Hexagonal TlNa2 from first principles

This crystal was modelled from TlBi2 (P6/mmm) by replacing Bi by Na.

VASP relaxed the cell in PBEsol, with PBE PAW potentials (Na_pv, Tl_d), a 450 eV cutoff, Gaussian smearing of 0.1 eV. A copy was also relaxed with the machine-learned potential PET-OMAD-S.

Computing times, on virtual CPUs of a shared server
Method | k-points | One run
PBEsol (VASP) | 8×8×11 | 17 s on 1 CPU
r2SCAN (VASP) | 8×8×11 | 1.9 min on 1 CPU
PET-OMAD-S | n/a | under 1 s on 1 CPU
One run is the wall time to compute the 3-atom cell from scratch, at fixed geometry with those k-points, plus any analysis of its bands, orbitals and charges, which differs between methods.

The plasma energy is the unscreened one, from the bands' slopes on the Fermi surface, which was sampled on a fine grid of its own, and not on the k-mesh. It is not the plasmon's energy, which is shifted by transitions between bands. Among metals that have been measured, Drude fits to optical data mostly come within 10% of such values for simple and noble metals. They are up to about 40% lower for transition metals and their compounds, and lower still for strongly correlated ones. The mean over directions is a root mean square, and can be far from the value in any one direction: here the values in the basal plane and along c differ by a factor of up to 2.0. Spin-orbit coupling can matter with Tl: in tests on metals with 5d elements, it lowered the plasma energy by 5% typically and 17% at most. The product ρλ of resistivity and mean free path follows from the Fermi surface alone, which was sampled on a fine grid of its own, and not on the k-mesh. It assumes one mean free path λ for all electrons, and gives neither ρ nor λ by itself. The smaller it is, the less resistivity a thin film's or wire's surfaces add. As a guide to real films it is rough: among metals that have been measured, fits to resistivity against thickness match it for some, and are larger for most, at times tenfold. The mean over directions is a harmonic one, and can be far from the value in any one direction: here the values in the basal plane and along c differ by a factor of up to 3.3. Spin-orbit coupling can matter with Tl: in tests on W and Pt, it raised ρλ by 10 to 25%.

The crystal is hexagonal (P6/mmm). Its primitive cell in POSCAR format:
TlNa2
1.0
5.4646 0 0
-2.7323 4.7325 0
0 0 3.2011
Tl Na
1 2
Direct
0 0 0
0.6667 0.3333 0.5
0.3333 0.6667 0.5

Method | Formation energy (eV/atom) | Volume per atom (Å³) | Drude plasma energy (mean over directions), in eV | Resistivity times mean free path, ρλ (mean over directions), in 10⁻¹⁶ Ω m²
PBEsol | −0.069 | 27.59 | 5.59 | 14.5
PET-OMAD-S | −0.091 | 27.25 | n/a | n/a

It has no band gap in PBEsol. Local-orbital PW91 in the program SIESTA disagrees on the volume per atom, giving 29.77 Å³. PBE in the program Quantum ESPRESSO disagrees on the volume per atom, giving 29.56 Å³.

At 0 K, PBEsol finds it unstable, with imaginary vibration at the zone centre (down to 38i cm⁻¹).